Computed properties of Bi4Se4Br3Cl (Cm)

This crystal was built from SbSeCl (P63mc) by replacing 75% of the Cl by Br in an ordered pattern, then replacing Sb by Bi.

Method
r2SCAN+D3(BJ): meta-GGA DFT (our DFT code), gave the structure
HSE06+D3(BJ): hybrid DFT (VASP), at the r2SCAN+D3(BJ) geometry
rVV10: plane-wave DFT (our DFT code), relaxed for itself

Computing times, on virtual CPUs of a shared AMD EPYC server
Method | k-points | One run
r2SCAN+D3(BJ) (our DFT code) | 5×3×5 | 2.4 min on 1 CPU
rVV10 (our DFT code) | 5×3×5 | 87 s on 1 CPU
r2SCAN+rVV10 (VASP) | 5×3×5 | not given
TASK (VASP) | 5×3×5 | not given
HISS (our DFT code) | 3×2×3 | 64 s on 2 CPUs
HSE06+D3(BJ) (VASP) | 3×2×3 | not given
One run is the wall time to compute the 12-atom cell from scratch, at fixed geometry with those k-points, plus any analysis of its bands, orbitals and charges, which differs between methods.

Spin-orbit coupling is left out of the properties listed below, though the crystal holds Bi. The formation energy's elemental references include the Br2 molecule.

Structure
data_Bi4Se4Br3Cl
_symmetry_space_group_name_H-M 'Cm'
_symmetry_Int_Tables_number 8
_cell_length_a 26.481
_cell_length_b 4.126
_cell_length_c 7.137
_cell_angle_alpha 90
_cell_angle_beta 105.62
_cell_angle_gamma 90
loop_
_atom_site_label
_atom_site_fract_x
_atom_site_fract_y
_atom_site_fract_z
Br1 0.0742 0 0.077
Cl1 0.5671 0 0.5655
Br2 0.3215 0 0.319
Br3 0.8222 0 0.8237
Se1 0.1853 0 0.8494
Se2 0.6861 0 0.3547
Se3 0.9381 0 0.2731
Se4 0.439 0 0.7714
Bi1 0.9995 0 0.6653
Bi2 0.4985 0 0.1668
Bi3 0.7454 0 0.0778
Bi4 0.2467 0 0.5799

Properties
Property | r2SCAN+D3(BJ) | HSE06+D3(BJ) | rVV10
Band gap (eV) | 1.57 | 1.89 | 1.08
Formation energy (eV/atom) | −0.738 | n/a | −0.705
Volume per atom (Å³) | 31.29 | n/a | 31.77
Bulk modulus (GPa) | n/a | n/a | 26

In r2SCAN+D3(BJ) the gap is nearly direct; the valence edge is mainly Se p; the conduction edge is mainly Bi p.

Stability
At 0 K, r2SCAN+D3(BJ) finds no imaginary vibration at the zone centre.